Relaxed structures: Nb5TiC6

One point defect at a time was put into Nb5TiC6: C vacancy (site 2 of 2); Nb vacancy (site 3 of 3). The perfect cell has 36 atoms. Its lattice was held, and the atoms relaxed.

Nb5TiC6 (C2/m), relaxed in PBEsol:
{"group": "C2/m", "cell": {"a": 5.424, "b": 9.389, "c": 5.419, "beta": 109.5}, "sites": [["C", "4i", 0.2468, 0, 0.7531], ["C", "8j", 0.2472, 0.1646, 0.2478], ["Nb", "2d", 0, 0.5, 0.5], ["Nb", "4g", 0, 0.3333, 0], ["Nb", "4h", 0, 0.1656, 0.5], ["Ti", "2a", 0, 0, 0]]}

A neutral C vacancy (site 2 of 2) in Nb5TiC6 (C2/m), 36-atom cell, relaxed in r2SCAN:
35
Lattice="0.9049 -4.728 5.147 0.9049 4.728 5.147 -7.2895 0 5.1369" pbc="T T T"
C -1.787 0.009 1.272
Nb -0.895 -1.555 2.551
Nb -1 1.56 2.66
C 0.01 -3.172 3.88
C -2.725 -1.57 3.863
C -0.022 -0.002 3.884
C -2.722 1.557 3.868
C 0.01 3.173 3.874
Nb -1.794 -3.153 5.125
Nb 0.838 -1.503 5.103
Nb -4.575 -1.569 5.164
Ti -1.833 -0.022 5.171
Nb -1.822 3.176 5.171
C -0.921 -1.561 6.424
C -6.391 -1.542 6.414
C -3.633 0.006 6.403
C -0.927 1.563 6.437
Nb -2.724 -1.536 7.691
Nb 0.007 0.001 7.697
Nb -2.784 1.562 7.728
Nb -2.741 4.699 7.685
Nb -5.409 -0.074 7.765
C -4.558 -1.554 9.01
C -1.853 0.013 9.017
C -4.548 1.556 9.006
Nb -3.558 -3.146 10.201
Ti 1.747 -0.083 10.234
Ti -3.667 -0.003 10.309
Nb -6.349 1.577 10.264
C -2.767 -1.562 11.557
C -5.449 -0.011 11.556
C -2.756 1.559 11.557
Nb -4.523 -1.504 12.903
Nb -4.598 1.563 12.882
C -3.689 -0.006 14.157

A neutral C vacancy (site 2 of 2) in Nb5TiC6 (C2/m), 36-atom cell, relaxed in PBEsol:
35
Lattice="0.8977 -4.6944 5.1095 0.8977 4.6944 5.1095 -7.2382 0 5.1008" pbc="T T T"
C -1.775 0.008 1.264
Nb -0.892 -1.547 2.536
Nb -0.987 1.553 2.633
C -2.706 -1.559 3.837
C -2.703 1.545 3.841
C 0.01 3.149 3.845
C 0.009 -3.149 3.852
C -0.022 -0.002 3.855
Nb -1.785 -3.13 5.097
Nb -4.541 -1.557 5.122
Nb 0.84 -1.498 5.067
Ti -1.818 -0.021 5.13
C -0.914 -1.551 6.377
C -6.347 -1.532 6.368
C -3.608 0.006 6.358
C -0.921 1.55 6.388
Nb -2.712 -1.531 7.639
Nb 0.004 -0.003 7.646
Nb -2.724 4.669 7.634
Nb -5.378 -0.065 7.707
Nb -2.757 1.555 7.666
C -4.527 -1.542 8.947
C -4.517 1.545 8.942
C -1.841 0.014 8.952
Nb -3.541 -3.125 10.135
Nb -0.913 -1.543 10.238
Ti 1.737 -0.078 10.161
Ti -3.642 -0.004 10.231
Nb -6.314 1.566 10.194
C -2.749 -1.551 11.472
C -5.412 -0.01 11.473
C -2.738 1.547 11.471
Nb -4.496 -1.5 12.809
Nb -4.559 1.556 12.785
C -3.665 -0.005 14.056

A neutral Nb vacancy (site 3 of 3) in Nb5TiC6 (C2/m), 36-atom cell, relaxed in r2SCAN:
35
Lattice="0.9049 -4.728 5.147 0.9049 4.728 5.147 -7.2895 0 5.1369" pbc="T T T"
Nb -0.883 1.557 2.547
C -2.728 -1.568 3.876
C -5.46 -0.032 3.89
C -0.027 -0.005 3.866
C -2.719 1.555 3.868
Ti -1.827 -0.012 5.144
Nb -1.827 3.152 5.144
Nb -4.575 -1.624 5.245
C -0.903 -4.723 6.414
C -0.925 -1.568 6.412
C -6.416 -1.52 6.384
C -3.626 -0.005 6.422
C -0.934 1.555 6.42
Nb -5.471 -0.053 7.712
Nb 0.048 0.027 7.678
Nb -2.77 1.557 7.74
Nb 0.053 3.147 7.677
Nb -2.796 -4.701 7.757
Nb -2.801 -1.581 7.758
C 0.907 -1.552 9.002
C -4.527 -1.52 9.041
C -1.846 0.005 9.02
C -4.545 1.561 9.018
C 0.863 1.563 9.021
Nb -6.367 -1.624 10.179
Nb -3.699 -3.158 10.262
Nb -6.339 1.57 10.309
Nb -0.922 1.571 10.291
Ti -3.668 0.043 10.374
C -5.482 -0.032 11.534
C -5.492 -3.167 11.553
C -2.75 -1.552 11.58
C -2.706 1.563 11.561
Nb -4.566 -1.492 12.859
Ti -5.464 0.043 15.344

A neutral Nb vacancy (site 3 of 3) in Nb5TiC6 (C2/m), 36-atom cell, relaxed in PBEsol:
35
Lattice="0.8977 -4.6944 5.1095 0.8977 4.6944 5.1095 -7.2382 0 5.1008" pbc="T T T"
Nb -0.885 1.551 2.538
C -2.709 -1.556 3.848
C -0.027 -0.005 3.841
C -2.7 1.544 3.84
C -5.43 -0.023 3.856
Ti -1.814 -0.008 5.107
Nb -1.814 3.129 5.107
Nb -4.539 -1.608 5.189
C -6.366 -1.516 6.345
C -0.895 -4.69 6.367
C -0.919 -1.556 6.365
C -3.601 -0.005 6.372
C -0.928 1.544 6.373
Nb 0.036 0.021 7.63
Nb 0.04 3.124 7.631
Nb -2.767 -4.674 7.692
Nb -2.771 -1.57 7.692
Nb -5.433 -0.042 7.657
Nb -2.744 1.551 7.675
C 0.901 -1.541 8.942
C -4.501 -1.516 8.969
C -1.836 0.005 8.955
C -4.515 1.549 8.953
C 0.871 1.551 8.951
Nb -6.327 -1.608 10.125
Nb -3.667 -3.134 10.189
Nb -6.302 1.56 10.235
Nb -0.917 1.561 10.216
Ti -3.639 0.038 10.287
C -5.454 -3.145 11.47
C -2.734 -1.541 11.49
C -5.437 -0.023 11.458
C -2.705 1.551 11.481
Nb -4.536 -1.498 12.767
Ti -5.432 0.038 15.246
